Relaxed structures: SnGe

The amount of In in SnGe was varied, by putting it in place of one Sn atom in cells of 32, 16 and 8 atoms. In each cell the atoms and the lattice relaxed.

In substituting for Sn in SnGe (F-43m), 6.25% In, relaxed in LDA:
{"group": "I-43m", "cell": {"a": 12.108}, "sites": [["Ge", "8c", 0.1237, 0.1237, 0.8763], ["Ge", "24g", 0.1246, 0.1246, 0.3742], ["In", "2a", 0, 0, 0], ["Sn", "6b", 0, 0, 0.5], ["Sn", "24g", 0.0019, 0.2498, 0.7502]]}

In substituting for Sn in SnGe (F-43m), 12.5% In, relaxed in LDA:
{"group": "F-43m", "cell": {"a": 12.103}, "sites": [["Ge", "16e", 0.1233, 0.1233, 0.8767], ["Ge", "16e", 0.1255, 0.1255, 0.3745], ["In", "4a", 0, 0, 0], ["Sn", "4b", 0, 0, 0.5], ["Sn", "24g", 0.0025, 0.25, 0.75]]}

In substituting for Sn in SnGe (F-43m), 25% In, relaxed in LDA:
{"group": "P-43m", "cell": {"a": 6.049}, "sites": [["Ge", "4e", 0.248, 0.248, 0.752], ["In", "1a", 0, 0, 0], ["Sn", "3c", 0, 0.5, 0.5]]}
